Relaxed structures: Sc5Co4Cu

Films of Sc5Co4Cu were cut with (110) or (101) faces. Each has the bulk's composition, and bare surfaces. Indices refer to the conventional cell of the ordered crystal (P4/mmm). On the cubic axes of the simpler crystal in which Co and Cu aren't told apart, (110) is of the type {110} and (101) is of the type {510}. The in-plane lattice was held at the bulk's, and all atoms relaxed.

Sc5Co4Cu (P4/mmm), relaxed in r2SCAN+rVV10:
{"group": "P4/mmm", "cell": {"a": 3.076, "c": 16.014}, "sites": [["Co", "2h", 0.5, 0.5, 0.0972], ["Co", "2h", 0.5, 0.5, 0.2933], ["Cu", "1d", 0.5, 0.5, 0.5], ["Sc", "1a", 0, 0, 0], ["Sc", "2g", 0, 0, 0.1944], ["Sc", "2g", 0, 0, 0.3897]]}

The (110) surface of Sc5Co4Cu (P4/mmm), 8.7 Å film, relaxed in r2SCAN:
40
Lattice="16.0729 0 0 0 4.3641 0 0 0 19.5004" pbc="T T F"
Sc 0 2.182 6.419
Sc 3.125 2.182 6.418
Sc 6.214 2.182 6.411
Sc 9.859 2.182 6.411
Sc 12.948 2.182 6.418
Co 1.542 0 6.683
Co 4.717 0 6.715
Cu 8.036 0 6.746
Co 11.356 0 6.715
Co 14.531 0 6.683
Cu 8.036 2.182 8.439
Co 1.56 2.182 8.594
Co 4.702 2.182 8.603
Co 11.371 2.182 8.603
Co 14.513 2.182 8.594
Sc 0 0 8.675
Sc 3.11 0 8.672
Sc 6.227 0 8.683
Sc 9.846 0 8.683
Sc 12.962 0 8.672
Sc 0 2.182 10.825
Sc 3.11 2.182 10.828
Sc 6.227 2.182 10.817
Sc 9.846 2.182 10.817
Sc 12.962 2.182 10.828
Co 1.56 0 10.907
Co 4.702 0 10.897
Co 11.371 0 10.897
Co 14.513 0 10.907
Cu 8.036 0 11.062
Co 1.542 2.182 12.817
Co 4.717 2.182 12.785
Cu 8.036 2.182 12.755
Co 11.356 2.182 12.785
Co 14.531 2.182 12.817
Sc 0 0 13.081
Sc 3.125 0 13.082
Sc 6.214 0 13.089
Sc 9.859 0 13.089
Sc 12.948 0 13.082

The (110) surface of Sc5Co4Cu (P4/mmm), 8.7 Å film, relaxed in PBEsol:
40
Lattice="15.8802 0 0 0 4.3336 0 0 0 19.5004" pbc="T T F"
Sc 0 2.167 6.447
Sc 3.083 2.167 6.445
Sc 6.139 2.167 6.429
Sc 9.741 2.167 6.429
Sc 12.797 2.167 6.445
Co 1.529 0 6.71
Co 4.672 0 6.741
Cu 7.94 0 6.75
Co 11.208 0 6.741
Co 14.352 0 6.71
Cu 7.94 2.167 8.45
Co 1.547 2.167 8.59
Co 4.659 2.167 8.596
Co 11.221 2.167 8.596
Co 14.334 2.167 8.59
Sc 0 0 8.686
Sc 3.077 0 8.683
Sc 6.16 0 8.693
Sc 9.72 0 8.693
Sc 12.803 0 8.683
Sc 0 2.167 10.815
Sc 3.077 2.167 10.817
Sc 6.16 2.167 10.807
Sc 9.72 2.167 10.807
Sc 12.803 2.167 10.817
Co 1.547 0 10.91
Co 4.659 0 10.905
Co 11.221 0 10.905
Co 14.334 0 10.91
Cu 7.94 0 11.051
Co 1.529 2.167 12.79
Co 4.672 2.167 12.759
Cu 7.94 2.167 12.751
Co 11.208 2.167 12.759
Co 14.352 2.167 12.79
Sc 0 0 13.054
Sc 3.083 0 13.055
Sc 6.139 0 13.072
Sc 9.741 0 13.072
Sc 12.797 0 13.055

The (110) surface of Sc5Co4Cu (P4/mmm), 8.7 Å film, relaxed in r2SCAN+rVV10:
40
Lattice="16.0148 0 0 0 4.3498 0 0 0 19.5004" pbc="T T F"
Sc 0 2.175 6.421
Sc 3.116 2.175 6.42
Sc 6.199 2.175 6.413
Sc 9.816 2.175 6.413
Sc 12.898 2.175 6.42
Co 1.538 0 6.69
Co 4.702 0 6.722
Co 11.312 0 6.722
Co 14.477 0 6.69
Cu 8.007 0 6.752
Cu 8.007 2.175 8.454
Co 1.555 2.175 8.599
Co 4.687 2.175 8.607
Co 11.328 2.175 8.607
Co 14.459 2.175 8.599
Sc 0 0 8.679
Sc 3.101 0 8.677
Sc 6.209 0 8.689
Sc 9.806 0 8.689
Sc 12.914 0 8.677
Sc 0 2.175 10.821
Sc 3.101 2.175 10.824
Sc 6.209 2.175 10.812
Sc 9.806 2.175 10.812
Sc 12.914 2.175 10.824
Co 1.555 0 10.901
Co 4.687 0 10.893
Co 11.328 0 10.893
Co 14.459 0 10.901
Cu 8.007 0 11.046
Cu 8.007 2.175 12.749
Co 1.538 2.175 12.81
Co 4.702 2.175 12.778
Co 11.312 2.175 12.778
Co 14.477 2.175 12.81
Sc 0 0 13.079
Sc 3.116 0 13.08
Sc 6.199 0 13.088
Sc 9.816 0 13.088
Sc 12.898 0 13.08

The (101) surface of Sc5Co4Cu (P4/mmm), 12.0 Å film, relaxed in r2SCAN:
40
Lattice="16.3664 0 0 0 3.0859 0 0 0 24.4484" pbc="T T F"
Sc 9.623 0 6.63
Co 1.25 1.543 6.796
Sc 12.673 0 7.185
Co 4.367 1.543 7.421
Sc 15.832 0 7.59
Cu 7.684 1.543 7.758
Co 10.868 1.543 8.246
Sc 2.535 0 8.285
Sc 5.65 0 8.817
Co 13.902 1.543 8.822
Co 0.609 1.543 9.446
Sc 9.038 0 9.571
Co 3.773 1.543 10.115
Sc 12.118 0 10.167
Sc 15.181 0 10.671
Cu 7.008 1.543 10.748
Sc 1.879 0 11.258
Co 10.283 1.543 11.363
Sc 4.963 0 11.858
Co 13.377 1.543 11.956
Co 0.052 1.543 12.492
Sc 8.466 0 12.59
Co 3.146 1.543 13.085
Sc 11.55 0 13.19
Cu 6.421 1.543 13.7
Sc 14.614 0 13.777
Sc 1.311 0 14.281
Co 9.655 1.543 14.334
Sc 4.391 0 14.877
Co 12.82 1.543 15.003
Sc 7.779 0 15.632
Co 15.893 1.543 15.627
Sc 10.894 0 16.163
Co 2.561 1.543 16.203
Cu 5.745 1.543 16.69
Sc 13.963 0 16.858
Co 9.062 1.543 17.028
Sc 0.756 0 17.263
Co 12.179 1.543 17.652
Sc 3.806 0 17.818

The (101) surface of Sc5Co4Cu (P4/mmm), 12.0 Å film, relaxed in PBEsol:
40
Lattice="16.1732 0 0 0 3.0643 0 0 0 24.4484" pbc="T T F"
Sc 9.463 0 6.671
Co 1.252 1.532 6.857
Sc 12.528 0 7.221
Co 4.55 1.532 7.475
Sc 15.67 0 7.646
Cu 7.343 1.532 7.577
Sc 2.585 0 8.278
Co 10.723 1.532 8.256
Co 13.734 1.532 8.843
Sc 5.602 0 8.978
Sc 8.882 0 9.519
Co 0.64 1.532 9.471
Sc 11.958 0 10.171
Co 3.716 1.532 10.157
Sc 15.006 0 10.68
Cu 6.929 1.532 10.862
Sc 1.853 0 11.265
Co 10.139 1.532 11.309
Sc 4.864 0 11.907
Co 13.215 1.532 11.948
Sc 8.406 0 12.542
Co 0.056 1.532 12.5
Co 3.132 1.532 13.139
Sc 11.417 0 13.183
Cu 6.341 1.532 13.587
Sc 14.438 0 13.768
Sc 1.313 0 14.278
Co 9.554 1.532 14.291
Sc 4.388 0 14.93
Co 12.63 1.532 14.977
Sc 7.669 0 15.471
Co 15.709 1.532 15.606
Sc 10.685 0 16.171
Co 2.548 1.532 16.193
Sc 13.774 0 16.802
Cu 5.928 1.532 16.871
Co 8.72 1.532 16.973
Sc 0.742 0 17.228
Co 12.018 1.532 17.592
Sc 3.808 0 17.777

The (101) surface of Sc5Co4Cu (P4/mmm), 12.0 Å film, relaxed in r2SCAN+rVV10:
40
Lattice="16.3075 0 0 0 3.0758 0 0 0 24.4484" pbc="T T F"
Sc 9.579 0 6.636
Co 1.253 1.538 6.808
Sc 12.625 0 7.19
Co 4.364 1.538 7.428
Sc 15.775 0 7.597
Cu 7.638 1.538 7.761
Sc 2.53 0 8.296
Co 10.826 1.538 8.258
Sc 5.63 0 8.837
Co 13.853 1.538 8.832
Co 0.609 1.538 9.453
Sc 9 0 9.572
Co 3.759 1.538 10.124
Sc 12.073 0 10.17
Sc 15.127 0 10.675
Cu 6.982 1.538 10.758
Sc 1.872 0 11.263
Co 10.245 1.538 11.362
Sc 4.946 0 11.865
Co 13.33 1.538 11.956
Co 0.051 1.538 12.492
Sc 8.434 0 12.583
Co 3.135 1.538 13.086
Sc 11.509 0 13.186
Cu 6.399 1.538 13.691
Sc 14.562 0 13.774
Sc 1.308 0 14.279
Co 9.622 1.538 14.324
Sc 4.381 0 14.876
Co 12.772 1.538 14.995
Sc 7.75 0 15.612
Co 15.835 1.538 15.616
Sc 10.85 0 16.152
Co 2.554 1.538 16.191
Cu 5.742 1.538 16.687
Sc 13.913 0 16.851
Co 9.016 1.538 17.02
Sc 0.755 0 17.258
Co 12.127 1.538 17.641
Sc 3.802 0 17.812
